Computed properties of FeCN2 (R-3m)

This crystal was derived from MnCN2 (R-3m) by replacing Mn by Fe.

Our DFT code relaxed the cell in r2SCAN, with our DFT code's soft PAW datasets, plane waves to 500 eV, Gaussian smearing of 0.1 eV. That geometry also served for PBEsol+SOC (VASP). A copy was also relaxed with PBEsol (our DFT code) and the machine-learned potential PET-OMat-S.

Computing times, on virtual CPUs of a shared AMD EPYC server
Method | k-points | One run
r2SCAN (our DFT code) | 12×12×12 | 1.9 min on 1 CPU
PBEsol (our DFT code) | 12×12×12 | 69 s on 1 CPU
PBEsol+SOC (VASP) | 12×12×12 | not given
r2SCAN+rVV10 (our DFT code) | 12×12×12 | 73 s on 1 CPU
PET-OMat-S | n/a | under 1 s on 1 CPU
PBEsol+DMFT (w2dynamics) | 20×20×20 | not given
One run is the wall time to compute the 8-atom cell from scratch, at fixed geometry with those k-points, plus any analysis of its bands, orbitals and charges, which differs between methods. DMFT's k-points and times are for primitive cells, which can have fewer atoms, and one run covers its bands and all the iterations of its loop.

r2SCAN tends to overstate a metal's moments. The formation energy's elemental references include diamond-cubic C. The density of states is a broadened average over interpolated bands, and can be 20% or more from the value at the Fermi level itself. Bulk FeCN2 was computed with one antiparallel order, which can lower its symmetry. At its relaxed geometry under PBEsol, the parallel order ends about 200 meV per magnetic atom higher, and no other order was tried. A review of the runs doubts the band gap and density of states from r2SCAN (our DFT code) and r2SCAN+rVV10 (our DFT code), as the run may have ended in a false, metastable or unconverged electronic or spin state.

data_FeCN2
_symmetry_space_group_name_H-M 'R-3m'
_symmetry_Int_Tables_number 166
_cell_length_a 3.145
_cell_length_b 3.145
_cell_length_c 14.347
_cell_angle_alpha 90
_cell_angle_beta 90
_cell_angle_gamma 120
loop_
_atom_site_label
_atom_site_fract_x
_atom_site_fract_y
_atom_site_fract_z
C1 0 0 0.5
N1 0 0 0.4145
Fe1 0 0 0

Property | Method and value
Formation energy (eV/atom) | r2SCAN gives 0.017, PBEsol gives 0.164, PET-OMat-S gives 0.190
Volume per atom (Å³) | r2SCAN gives 10.24, PBEsol gives 9.59, PET-OMat-S gives 10.67
Bulk modulus (GPa) | PET-OMat-S gives 96
Density of states within 0.4 eV of E_F (states/eV per atom) | r2SCAN gives 0.41, PBEsol gives 0.43, PBEsol+SOC gives 0.50

It has no band gap in r2SCAN, and the states at the Fermi level are mainly Fe d. The hybrid HSE06 in our DFT code has no result, as its electronic state failed the program's own checks. Dynamical mean-field theory (PBEsol+DMFT in w2dynamics; U = 7.2 eV and J = 0.82 eV on Fe d; a static U of 6 eV on N p) describes the paramagnet at 600 K. Such results depend on U and J, and a gap is typically 0.6 eV off. The paramagnet is an insulator, whose states are 91% Fe d just below the gap and 68% just above. It has a gap of about 2.0 eV and unscreened d moments of up to 3.7 μB.

At 0 K, r2SCAN finds no imaginary vibration at the zone centre.